Relaxed structures: Sr2YSbO6

In Sr2YSbO6, one O atom in 24 (site 3 of 3) was replaced by S or Cl. All runs used one cell of 40 atoms, in which the atoms and the lattice relaxed.

Sr2YSbO6 (P21/c), relaxed in r2SCAN+D3(BJ):
{"group": "P2_1/c", "cell": {"a": 5.797, "b": 5.846, "c": 10.039, "beta": 125.04}, "sites": [["O", "4e", 0.1886, 0.0201, 0.265], ["O", "4e", 0.2679, 0.7003, 0.0393], ["O", "4e", 0.3445, 0.2272, 0.0416], ["Sb", "2d", 0.5, 0, 0.5], ["Sr", "4e", 0.2582, 0.0331, 0.7505], ["Y", "2a", 0, 0, 0]]}

Sr2YSbO6 (P21/c), relaxed in HISS:
{"group": "P2_1/c", "cell": {"a": 5.776, "b": 5.832, "c": 10.005, "beta": 125.03}, "sites": [["O", "4e", 0.1912, 0.0207, 0.2661], ["O", "4e", 0.2684, 0.6996, 0.0383], ["O", "4e", 0.3447, 0.2291, 0.0412], ["Sb", "2d", 0.5, 0, 0.5], ["Sr", "4e", 0.2583, 0.0332, 0.7504], ["Y", "2a", 0, 0, 0]]}

S substituting for O (site 3 of 3) in Sr2YSbO6 (P21/c), 1 in 24, relaxed in HSE06:
40
Lattice="5.9457 6.0381 -0.039 -5.7823 5.8766 -0.0169 -5.8465 -0.1194 8.242" pbc="T T T"
Y 0.055 5.888 0.049
Sb 3.054 8.954 -0.033
O 1.49 7.691 0.193
O 1.408 1.754 0.331
O -4.076 4.475 0.338
O 1.792 4.571 0.329
O -2.462 2.738 1.921
Sr 3.059 6.137 1.93
O -2.414 8.746 1.898
Sr 0.087 9.215 1.927
Sr 0.05 3.057 2.016
O -6.162 5.813 2.119
Sr -2.917 6.083 2.082
O -0.367 5.857 2.165
O 1.181 7.712 3.541
O -4.221 4.679 3.774
O 1.826 4.985 3.765
O -4.583 7.449 3.845
Y -3.046 2.795 4.105
Sb -5.794 5.844 4.078
Sb 0.211 6.133 4.052
Y -2.83 8.919 4.068
O -6.952 4.224 4.347
O -7.395 6.971 4.388
O -1.437 7.211 4.43
S -0.987 4.213 4.582
O -5.42 5.865 6.047
O 0.728 6.346 5.976
Sr -5.919 2.748 6.179
Sr -8.588 5.594 6.151
Sr -2.9 5.746 6.18
O -3.388 3.01 6.305
O -3.2 9 6.272
Sr -5.683 8.367 6.379
O -1.623 7.264 7.831
O -7.487 7.188 7.865
O -7.171 4.024 7.989
O -7.094 9.996 7.964
Y 0.137 5.93 8.106
Sb -2.898 2.874 8.217

S substituting for O (site 3 of 3) in Sr2YSbO6 (P21/c), 1 in 24, relaxed in PBEsol:
40
Lattice="5.9245 6.0244 -0.0388 -5.7713 5.8728 -0.0213 -5.8272 -0.1174 8.2263" pbc="T T T"
Y 0.051 5.883 0.047
Sb 3.039 8.94 -0.03
O 1.457 7.681 0.214
O 1.382 1.754 0.343
O 1.791 4.584 0.349
O -4.064 4.494 0.352
O -2.43 2.731 1.931
Sr 3.041 6.146 1.929
O -2.391 8.718 1.9
Sr 0.084 9.22 1.917
Sr 0.061 3.089 2.02
O -6.165 5.801 2.096
Sr -2.921 6.088 2.069
O -0.402 5.818 2.151
O 1.174 7.699 3.494
O -4.196 4.672 3.747
O 1.829 4.958 3.74
O -4.573 7.459 3.822
Sb 0.204 6.115 4.044
Y -3.042 2.792 4.097
Sb -5.782 5.84 4.065
Y -2.83 8.903 4.056
O -6.938 4.205 4.348
O -7.397 6.969 4.392
O -1.452 7.198 4.444
S -0.984 4.19 4.593
O -5.392 5.859 6.044
O 0.751 6.348 5.973
Sr -8.559 5.569 6.136
Sr -5.913 2.738 6.167
Sr -2.89 5.723 6.164
O -3.216 8.994 6.249
O -3.399 3.034 6.28
Sr -5.671 8.346 6.365
O -7.474 7.16 7.826
O -1.627 7.233 7.8
O -7.054 9.983 7.931
O -7.132 4.023 7.956
Y 0.134 5.92 8.086
Sb -2.888 2.871 8.2

S substituting for O (site 3 of 3) in Sr2YSbO6 (P21/c), 1 in 24, relaxed in r2SCAN:
40
Lattice="5.9603 6.0439 -0.0408 -5.7989 5.8847 -0.0193 -5.8615 -0.1212 8.256" pbc="T T T"
Y 0.055 5.896 0.048
Sb 3.06 8.964 -0.034
O 1.496 7.691 0.193
O 1.414 1.749 0.33
O -4.093 4.479 0.338
O 1.791 4.573 0.331
O -2.466 2.745 1.926
Sr 3.068 6.141 1.932
O -2.423 8.756 1.899
Sr 0.085 9.224 1.927
Sr 0.056 3.061 2.02
O -6.174 5.833 2.115
Sr -2.925 6.084 2.077
O -0.373 5.864 2.167
O 1.185 7.717 3.536
O -4.235 4.68 3.775
O 1.829 4.983 3.767
O -4.594 7.459 3.862
Y -3.054 2.797 4.111
Sb -5.811 5.849 4.081
Sb 0.211 6.138 4.059
Y -2.84 8.928 4.072
O -6.975 4.226 4.34
O -7.417 6.981 4.396
O -1.439 7.223 4.441
S -0.995 4.22 4.594
O 0.737 6.358 5.984
O -5.443 5.855 6.058
Sr -5.934 2.76 6.186
Sr -8.61 5.6 6.165
Sr -2.914 5.761 6.189
O -3.397 3.011 6.312
O -3.211 9.005 6.279
Sr -5.7 8.373 6.383
O -1.624 7.273 7.841
O -7.503 7.195 7.877
O -7.194 4.035 8.003
O -7.116 10.013 7.975
Y 0.135 5.934 8.113
Sb -2.906 2.875 8.229

S substituting for O (site 3 of 3) in Sr2YSbO6 (P21/c), 1 in 24, relaxed in r2SCAN+D3(BJ):
40
Lattice="5.9398 6.0213 -0.042 -5.7811 5.8647 -0.021 -5.8421 -0.1219 8.2281" pbc="T T T"
Y 0.054 5.875 0.049
Sb 3.05 8.932 -0.034
O 1.487 7.664 0.196
O 1.405 1.745 0.329
O -4.079 4.468 0.338
O 1.787 4.56 0.335
O -2.452 2.737 1.922
Sr 3.059 6.12 1.923
O -2.414 8.72 1.891
Sr 0.083 9.194 1.915
Sr 0.06 3.056 2.016
O -6.154 5.818 2.103
Sr -2.918 6.062 2.065
O -0.383 5.835 2.159
O 1.178 7.689 3.511
O 1.822 4.961 3.747
O -4.219 4.663 3.758
O -4.582 7.435 3.852
Sb 0.208 6.115 4.043
Y -3.044 2.785 4.097
Sb -5.793 5.828 4.064
Y -2.834 8.895 4.055
O -6.953 4.207 4.32
O -7.397 6.955 4.383
O -1.439 7.195 4.431
S -0.991 4.201 4.586
O -5.427 5.825 6.038
O 0.744 6.339 5.961
Sr -8.58 5.575 6.145
Sr -5.915 2.753 6.164
Sr -2.907 5.74 6.164
O -3.39 3.005 6.289
O -3.207 8.973 6.255
Sr -5.682 8.339 6.36
O -7.482 7.165 7.845
O -1.622 7.242 7.808
O -7.09 9.976 7.944
O -7.169 4.02 7.973
Y 0.134 5.911 8.079
Sb -2.897 2.863 8.201

S substituting for O (site 3 of 3) in Sr2YSbO6 (P21/c), 1 in 24, relaxed in HISS:
40
Lattice="5.9217 6.0106 -0.0397 -5.7597 5.8506 -0.0171 -5.8236 -0.1193 8.2055" pbc="T T T"
Y 0.055 5.862 0.047
Sb 3.041 8.913 -0.033
O 1.493 7.656 0.186
O 1.41 1.747 0.323
O -4.059 4.445 0.334
O 1.786 4.541 0.325
O -2.459 2.726 1.906
Sr 3.048 6.109 1.92
O -2.412 8.707 1.882
Sr 0.087 9.172 1.919
Sr 0.05 3.039 2.003
O -6.129 5.793 2.114
Sr -2.905 6.055 2.07
O -0.361 5.833 2.161
O 1.172 7.674 3.53
O -4.212 4.661 3.762
O 1.814 4.968 3.752
O -4.57 7.408 3.837
Sb 0.209 6.106 4.034
Y -2.821 8.88 4.049
Y -3.032 2.783 4.086
Sb -5.771 5.817 4.059
O -6.922 4.212 4.318
O -7.359 6.937 4.365
O -1.427 7.176 4.407
S -0.981 4.199 4.56
O 0.721 6.318 5.941
O -5.408 5.832 6.014
Sr -5.894 2.74 6.149
Sr -8.555 5.571 6.125
Sr -2.892 5.722 6.153
O -3.368 2.994 6.284
Sr -5.662 8.329 6.348
O -3.183 8.958 6.25
O -7.459 7.163 7.834
O -1.619 7.238 7.799
O -7.075 9.948 7.933
O -7.151 4.004 7.96
Y 0.136 5.901 8.068
Sb -2.887 2.861 8.181

Cl substituting for O (site 3 of 3) in Sr2YSbO6 (P21/c), 1 in 24, spin-polarized, relaxed in HSE06:
40
Lattice="5.9444 6.0595 -0.0362 -5.7987 5.9152 -0.0169 -5.8521 -0.1092 8.2694" pbc="T T T"
Sb -2.883 2.945 0.025
Y 0.035 5.911 0.06
O 1.493 7.73 0.219
O -4.084 4.499 0.34
O 1.8 4.608 0.319
O 1.408 1.797 0.366
O -2.436 2.802 1.945
Sr 3.096 6.161 1.934
O -2.402 8.806 1.888
Sr 0.064 9.326 1.893
Sr 0.084 3.134 2.027
O -0.499 5.728 2.131
O -6.133 5.823 2.135
Sr -2.962 6.159 2.084
O 1.149 7.792 3.427
O 1.861 4.942 3.72
O -4.166 4.768 3.849
O -4.663 7.547 3.872
Sb 0.22 6.207 4.021
Y -3.102 2.789 4.113
Sb -5.807 5.892 4.101
Y -2.836 8.965 4.078
O -7.473 6.966 4.344
O -6.911 4.229 4.366
O -1.571 7.195 4.478
Cl -1.027 4.079 4.711
O -5.451 5.946 6.073
O 0.769 6.401 6.067
Sr -5.957 2.75 6.225
Sr -8.594 5.615 6.167
Sr -2.927 5.796 6.204
O -3.42 3.039 6.32
O -3.206 9.047 6.311
Sr -5.635 8.408 6.466
O -7.501 7.256 7.88
O -1.632 7.31 7.89
O -7.175 4.053 7.978
O -7.11 10.072 7.951
Y -5.79 -0.07 8.17
Sb -2.9 2.908 8.232

Cl substituting for O (site 3 of 3) in Sr2YSbO6 (P21/c), 1 in 24, spin-polarized, relaxed in PBEsol (doubtful):
40
Lattice="5.9177 6.0403 -0.036 -5.7869 5.9103 -0.0194 -5.8309 -0.1036 8.2528" pbc="T T T"
Sb -2.874 2.945 0.028
Y 0.028 5.905 0.065
O 1.456 7.716 0.235
O 1.8 4.621 0.339
O 1.378 1.796 0.372
O -4.07 4.519 0.358
Sr 3.067 6.171 1.943
O -2.384 8.768 1.892
Sr 0.059 9.32 1.886
O -2.396 2.791 1.954
Sr 0.101 3.153 2.036
O -0.541 5.684 2.12
O -6.136 5.819 2.115
Sr -2.969 6.162 2.072
O 1.164 7.78 3.376
O 1.831 4.889 3.696
O -4.139 4.765 3.825
O -4.661 7.561 3.864
Sb 0.209 6.193 4.01
Y -3.085 2.799 4.102
Sb -5.796 5.887 4.091
Y -2.835 8.942 4.071
O -6.897 4.206 4.36
O -7.476 6.965 4.35
O -1.592 7.169 4.487
Cl -1.016 4.093 4.714
O -5.43 5.932 6.074
O 0.777 6.384 6.058
Sr -5.941 2.741 6.213
Sr -8.566 5.595 6.159
Sr -2.925 5.771 6.197
O -3.426 3.065 6.293
O -3.222 9.042 6.288
Sr -5.627 8.387 6.441
O -7.487 7.228 7.843
O -7.135 4.054 7.938
O -1.641 7.275 7.856
O -7.067 10.056 7.917
Y -5.775 -0.067 8.15
Sb -2.89 2.905 8.214

Cl substituting for O (site 3 of 3) in Sr2YSbO6 (P21/c), 1 in 24, spin-polarized, relaxed in r2SCAN:
40
Lattice="5.9558 6.0624 -0.0394 -5.8159 5.9238 -0.0205 -5.8659 -0.1109 8.2823" pbc="T T T"
Sb -2.891 2.95 0.025
Y 0.034 5.92 0.061
O 1.495 7.73 0.216
O -4.1 4.507 0.337
O 1.8 4.612 0.32
O 1.41 1.794 0.366
Sr 3.1 6.167 1.934
O -2.414 8.814 1.887
Sr 0.06 9.334 1.89
O -2.44 2.811 1.951
Sr 0.088 3.136 2.036
O -0.511 5.729 2.132
O -6.145 5.845 2.131
Sr -2.975 6.16 2.077
O 1.159 7.789 3.406
O 1.86 4.935 3.718
O -4.181 4.767 3.847
O -4.675 7.557 3.892
Sb 0.219 6.21 4.023
Y -3.11 2.791 4.119
Sb -5.825 5.897 4.103
Y -2.848 8.97 4.08
O -6.934 4.23 4.356
O -7.493 6.979 4.352
O -1.575 7.205 4.488
Cl -1.037 4.089 4.724
O -5.477 5.933 6.083
O 0.779 6.41 6.072
Sr -5.973 2.76 6.231
Sr -8.613 5.619 6.179
Sr -2.941 5.806 6.215
O -3.433 3.041 6.326
O -3.216 9.05 6.314
Sr -5.653 8.412 6.464
O -7.521 7.261 7.889
O -1.636 7.314 7.898
O -7.197 4.063 7.988
O -7.132 10.087 7.958
Y -5.806 -0.072 8.177
Sb -2.91 2.908 8.243

Cl substituting for O (site 3 of 3) in Sr2YSbO6 (P21/c), 1 in 24, spin-polarized, relaxed in r2SCAN+D3(BJ):
40
Lattice="5.9352 6.0391 -0.0401 -5.7987 5.904 -0.022 -5.8466 -0.1107 8.253" pbc="T T T"
Sb -2.882 2.941 0.026
Y 0.033 5.9 0.064
O 1.486 7.702 0.218
O -4.086 4.496 0.337
O 1.796 4.6 0.324
O 1.401 1.789 0.364
O -2.427 2.802 1.946
Sr 3.09 6.147 1.927
O -2.404 8.778 1.88
Sr 0.058 9.304 1.879
Sr 0.088 3.126 2.033
O -0.521 5.701 2.126
O -6.125 5.832 2.118
Sr -2.97 6.137 2.065
O 1.154 7.758 3.38
O 1.851 4.914 3.7
O -4.166 4.751 3.83
O -4.664 7.535 3.882
Sb 0.216 6.187 4.008
Y -3.1 2.781 4.105
Sb -5.808 5.876 4.087
Y -2.842 8.936 4.064
O -6.913 4.212 4.334
O -7.472 6.955 4.339
O -1.571 7.176 4.479
Cl -1.033 4.076 4.713
O 0.783 6.39 6.045
O -5.462 5.902 6.063
Sr -5.954 2.754 6.207
Sr -8.583 5.596 6.159
Sr -2.935 5.783 6.195
O -3.426 3.037 6.302
O -3.211 9.017 6.289
Sr -5.637 8.377 6.436
O -7.5 7.232 7.856
O -1.634 7.284 7.866
O -7.107 10.051 7.924
O -7.172 4.048 7.958
Y -5.788 -0.072 8.143
Sb -2.901 2.897 8.213

Cl substituting for O (site 3 of 3) in Sr2YSbO6 (P21/c), 1 in 24, spin-polarized, relaxed in HISS:
40
Lattice="5.927 6.0383 -0.0354 -5.7749 5.8876 -0.0199 -5.829 -0.1139 8.2266" pbc="T T T"
Sb -2.874 2.929 0.023
Y 0.041 5.888 0.058
O 1.503 7.697 0.209
O -4.071 4.466 0.331
O 1.794 4.581 0.318
O 1.412 1.79 0.363
O -2.445 2.786 1.931
Sr 3.095 6.136 1.916
O -2.398 8.771 1.87
Sr 0.065 9.283 1.884
Sr 0.069 3.111 2.013
O -0.485 5.72 2.127
O -6.093 5.805 2.123
Sr -2.949 6.127 2.064
O 1.134 7.74 3.408
O 1.888 4.962 3.713
O -4.157 4.742 3.828
O -4.635 7.5 3.858
Sb 0.225 6.177 4.006
Y -3.101 2.762 4.097
Sb -5.78 5.862 4.075
Y -2.829 8.93 4.052
O -6.879 4.217 4.326
O -7.425 6.932 4.312
O -1.53 7.192 4.465
Cl -1.031 4.028 4.69
O -5.434 5.908 6.032
O 0.784 6.394 6.025
Sr -8.552 5.585 6.125
Sr -5.944 2.738 6.185
Sr -2.906 5.768 6.168
O -3.407 3.024 6.297
O -3.179 9.006 6.282
Sr -5.607 8.365 6.434
O -7.471 7.23 7.841
O -1.618 7.287 7.854
O -7.089 10.026 7.913
O -7.157 4.029 7.953
Y -5.765 -0.075 8.122
Sb -2.89 2.893 8.19
